La3YCl12 (P-6)

This crystal was modelled from LaCl3 (P63/m) by replacing 25% of the La by Y in an ordered pattern.

We optimised the atoms and lattice with plane-wave PBE in VASP, keeping the symmetry. We then ran the hybrid PBE0@PBE (GPAW) on the result. For comparison we relaxed it with the machine-learned potential MACE-MPA-0.

Computing times, on virtual CPUs of a shared server
Method | k-points | One run
PBE (VASP) | 4×4×3 | not given
PBE0@PBE (GPAW) | 2×2×2 | 3.8 min on 4 CPUs
MACE-MPA-0 | n/a | under 1 s on 1 CPU
One run is the wall time to compute the 16-atom cell from scratch, at fixed geometry with those k-points, plus any analysis of its bands, orbitals and charges, which differs between methods.

The crystal is hexagonal (P-6). Its primitive cell in extended XYZ format, in Å:
16
Lattice="7.5706 0 0 -3.7853 6.5564 0 0 0 8.5567" pbc="T T T"
Cl 4.937 0.53 3.209
Cl 4.958 0.567 7.487
Cl 1.936 4.565 1.152
Cl 1.936 4.565 5.266
Cl -1.136 5.951 1.152
Cl -1.136 5.951 5.266
Cl 1.776 2.016 3.209
Cl 1.797 1.979 7.487
Cl 4.644 4.01 3.209
Cl 4.601 4.01 7.487
Cl -0.8 2.597 1.152
Cl -0.8 2.597 5.266
Y 0 4.371 3.209
La 0 4.371 7.487
La 3.785 2.185 1.096
La 3.785 2.185 5.322

Band gap (eV): PBE gives 3.76, PBE0@PBE gives 7.14
Formation energy (eV/atom): PBE gives −2.398, MACE-MPA-0 gives −2.512
Volume per atom (Å³): PBE gives 26.54, MACE-MPA-0 gives 26.67
Bulk modulus (GPa): MACE-MPA-0 gives 35

In PBE the gap is nearly direct in this ordered cell; the valence edge is mainly Cl p; the conduction edge is mainly La f.

At 0 K, MACE-MPA-0 finds no imaginary vibration at the zone centre.